Crystal record: KMo2S6 (Fd-3m)

KMo2S6 was derived from CsOs2S6 (Fd-3m; itself made from CsOs2O6 by substitution) by replacing Cs by K, then replacing Os by Mo.

How was it computed?
GPAW relaxed the cell in PBE, with GPAW's PBE PAW data sets, plane waves to 550 eV, Gaussian smearing of 0.1 eV. A copy was also relaxed with the machine-learned potential MACE-MPA-0.

Computing times, on virtual CPUs of a shared server
Method | k-points | One run
PBE (GPAW) | 5×5×5 | 4 min on 8 CPUs
MACE-MPA-0 | n/a | under 1 s on 1 CPU
One run is the wall time to compute the 18-atom cell from scratch, at fixed geometry with those k-points, plus any analysis of its bands, orbitals and charges, which differs between methods.

A machine-learned potential finds that this structure, once disturbed, distorts and gains at least 74 meV per atom. The density of states is a broadened average over interpolated bands, and can be 20% or more from the value at the Fermi level itself. The orbitals' densities at the program's own Fermi level add up to more than the PBE density of states. Two such values in three are over 10% too low, and some by half. The formation energy's elemental references include the S8 molecule.

What does the calculation predict?
Property | Method and value
Formation energy (eV/atom) | PBE gives −0.376, MACE-MPA-0 gives −0.393
Volume per atom (Å³) | PBE gives 27.76, MACE-MPA-0 gives 25.32
Bulk modulus (GPa) | MACE-MPA-0 gives 27
Density of states within 0.4 eV of E_F (states/eV per atom) | PBE gives 0.60

It has no band gap in PBE, and the states at the Fermi level are mainly Mo d and S p.

What is known of its stability?
At 0 K, MACE-MPA-0 finds it unstable, with imaginary vibration at the zone centre (down to 112i cm⁻¹).

Where are the atoms?
The crystal is cubic (Fd-3m). Its primitive cell in extended XYZ format, in Å:
18
Lattice="0 6.2984 6.2984 6.2984 0 6.2984 6.2984 6.2984 0" pbc="T T T"
S 8.681 6.298 6.298
S 11.83 9.448 9.448
S 6.298 6.298 8.681
S 3.916 6.298 6.298
S 9.448 11.83 9.448
S 9.448 9.448 7.065
S 9.448 9.448 11.83
S 7.065 9.448 9.448
S 6.298 3.916 6.298
S 6.298 8.681 6.298
S 9.448 7.065 9.448
S 6.298 6.298 3.916
K 3.149 3.149 3.149
K 0 0 0
Mo 7.873 4.724 4.724
Mo 4.724 4.724 7.873
Mo 7.873 7.873 7.873
Mo 4.724 7.873 4.724